Relaxed structures: TaPt3Se8

In TaPt3Se8, one Se atom in 24 (site 2 of 4) was replaced by P, S or Cl. All runs used one cell of 36 atoms, in which the atoms and the lattice relaxed.

TaPt3Se8 (P-3m1), relaxed in r2SCAN+D3(BJ):
{"group": "P-3m1", "cell": {"a": 3.663, "c": 22.625}, "sites": [["Pt", "1b", 0, 0, 0.5], ["Pt", "2c", 0, 0, 0.2581], ["Se", "2d", "1/3", "2/3", 0.1991], ["Se", "2d", "1/3", "2/3", 0.4411], ["Se", "2d", "1/3", "2/3", 0.6832], ["Se", "2d", "1/3", "2/3", 0.9313], ["Ta", "1a", 0, 0, 0]]}

TaPt3Se8 (P-3m1), relaxed in rVV10:
{"group": "P-3m1", "cell": {"a": 3.75, "c": 22.266}, "sites": [["Pt", "1b", 0, 0, 0.5], ["Pt", "2c", 0, 0, 0.2596], ["Se", "2d", "1/3", "2/3", 0.1985], ["Se", "2d", "1/3", "2/3", 0.4391], ["Se", "2d", "1/3", "2/3", 0.6797], ["Se", "2d", "1/3", "2/3", 0.9294], ["Ta", "1a", 0, 0, 0]]}

P substituting for Se (site 2 of 4) in TaPt3Se8 (P-3m1), 1 in 24, relaxed in r2SCAN+D3(BJ):
{"group": "P31m", "cell": {"a": 6.359, "c": 21.957}, "sites": [["P", "1a", 0, 0, 0.793], ["Pt", "3c", 0, 0.6664, 0.5049], ["Pt", "3c", 0, 0.6665, 0.2597], ["Pt", "3c", 0, 0.6725, 0.7416], ["Se", "1a", 0, 0, 0.0636], ["Se", "1a", 0, 0, 0.32], ["Se", "1a", 0, 0, 0.5652], ["Se", "2b", "1/3", "2/3", 0.0673], ["Se", "2b", "1/3", "2/3", 0.32], ["Se", "2b", "1/3", "2/3", 0.565], ["Se", "2b", "1/3", "2/3", 0.8014], ["Se", "3c", 0, 0.3272, 0.6806], ["Se", "3c", 0, 0.3274, 0.9248], ["Se", "3c", 0, 0.3325, 0.4443], ["Se", "3c", 0, 0.3332, 0.1991], ["Ta", "3c", 0, 0.6548, 0.9953]]}

P substituting for Se (site 2 of 4) in TaPt3Se8 (P-3m1), 1 in 24, relaxed in rVV10:
{"group": "P31m", "cell": {"a": 6.501, "c": 21.906}, "sites": [["P", "1a", 0, 0, 0.7943], ["Pt", "3c", 0, 0.6664, 0.2599], ["Pt", "3c", 0, 0.6664, 0.5027], ["Pt", "3c", 0, 0.6736, 0.7421], ["Se", "1a", 0, 0, 0.0648], ["Se", "1a", 0, 0, 0.3214], ["Se", "1a", 0, 0, 0.5648], ["Se", "2b", "1/3", "2/3", 0.0705], ["Se", "2b", "1/3", "2/3", 0.3214], ["Se", "2b", "1/3", "2/3", 0.5643], ["Se", "2b", "1/3", "2/3", 0.8032], ["Se", "3c", 0, 0.3258, 0.9255], ["Se", "3c", 0, 0.3277, 0.6794], ["Se", "3c", 0, 0.3323, 0.4408], ["Se", "3c", 0, 0.333, 0.1979], ["Ta", "3c", 0, 0.649, 0.997]]}

S substituting for Se (site 2 of 4) in TaPt3Se8 (P-3m1), 1 in 24, relaxed in r2SCAN+D3(BJ):
{"group": "P31m", "cell": {"a": 6.33, "c": 22.63}, "sites": [["Pt", "3c", 0, 0.6667, 0.2574], ["Pt", "3c", 0, 0.6667, 0.5007], ["Pt", "3c", 0, 0.6708, 0.7439], ["S", "1a", 0, 0, 0.7969], ["Se", "1a", 0, 0, 0.0676], ["Se", "1a", 0, 0, 0.3163], ["Se", "1a", 0, 0, 0.5599], ["Se", "2b", "1/3", "2/3", 0.0676], ["Se", "2b", "1/3", "2/3", 0.3163], ["Se", "2b", "1/3", "2/3", 0.5597], ["Se", "2b", "1/3", "2/3", 0.8029], ["Se", "3c", 0, 0.3328, 0.9299], ["Se", "3c", 0, 0.3334, 0.1981], ["Se", "3c", 0, 0.3335, 0.4416], ["Se", "3c", 0, 0.337, 0.6852], ["Ta", "3c", 0, 0.6664, 0.9987]]}

S substituting for Se (site 2 of 4) in TaPt3Se8 (P-3m1), 1 in 24, relaxed in rVV10:
{"group": "P31m", "cell": {"a": 6.479, "c": 22.283}, "sites": [["Pt", "3c", 0, 0.6667, 0.259], ["Pt", "3c", 0, 0.6667, 0.5006], ["Pt", "3c", 0, 0.671, 0.7423], ["S", "1a", 0, 0, 0.797], ["Se", "1a", 0, 0, 0.0694], ["Se", "1a", 0, 0, 0.3199], ["Se", "1a", 0, 0, 0.5619], ["Se", "2b", "1/3", "2/3", 0.0695], ["Se", "2b", "1/3", "2/3", 0.3198], ["Se", "2b", "1/3", "2/3", 0.5617], ["Se", "2b", "1/3", "2/3", 0.8033], ["Se", "3c", 0, 0.3327, 0.9281], ["Se", "3c", 0, 0.3334, 0.1977], ["Se", "3c", 0, 0.3335, 0.4395], ["Se", "3c", 0, 0.3373, 0.6817], ["Ta", "3c", 0, 0.666, 0.9987]]}

Cl substituting for Se (site 2 of 4) in TaPt3Se8 (P-3m1), 1 in 24, relaxed in r2SCAN+D3(BJ):
{"group": "P31m", "cell": {"a": 6.346, "c": 22.444}, "sites": [["Cl", "1a", 0, 0, 0.8031], ["Pt", "3c", 0, 0.663, 0.7383], ["Pt", "3c", 0, 0.6658, 0.5016], ["Pt", "3c", 0, 0.6666, 0.2594], ["Se", "1a", 0, 0, 0.0692], ["Se", "1a", 0, 0, 0.3186], ["Se", "1a", 0, 0, 0.5617], ["Se", "2b", "1/3", "2/3", 0.0688], ["Se", "2b", "1/3", "2/3", 0.3185], ["Se", "2b", "1/3", "2/3", 0.5606], ["Se", "2b", "1/3", "2/3", 0.7982], ["Se", "3c", 0, 0.333, 0.6802], ["Se", "3c", 0, 0.333, 0.4422], ["Se", "3c", 0, 0.3333, 0.1998], ["Se", "3c", 0, 0.3343, 0.9305], ["Ta", "3c", 0, 0.6681, 0.9998]]}

Cl substituting for Se (site 2 of 4) in TaPt3Se8 (P-3m1), 1 in 24, relaxed in rVV10:
{"group": "P31m", "cell": {"a": 6.493, "c": 22.231}, "sites": [["Cl", "1a", 0, 0, 0.8052], ["Pt", "3c", 0, 0.6626, 0.738], ["Pt", "3c", 0, 0.6654, 0.5008], ["Pt", "3c", 0, 0.6665, 0.2602], ["Se", "1a", 0, 0, 0.0712], ["Se", "1a", 0, 0, 0.3211], ["Se", "1a", 0, 0, 0.5631], ["Se", "2b", "1/3", "2/3", 0.0702], ["Se", "2b", "1/3", "2/3", 0.3209], ["Se", "2b", "1/3", "2/3", 0.5615], ["Se", "2b", "1/3", "2/3", 0.7995], ["Se", "3c", 0, 0.3315, 0.6782], ["Se", "3c", 0, 0.3326, 0.4397], ["Se", "3c", 0, 0.3333, 0.1989], ["Se", "3c", 0, 0.3352, 0.9292], ["Ta", "3c", 0, 0.6704, 0.9999]]}
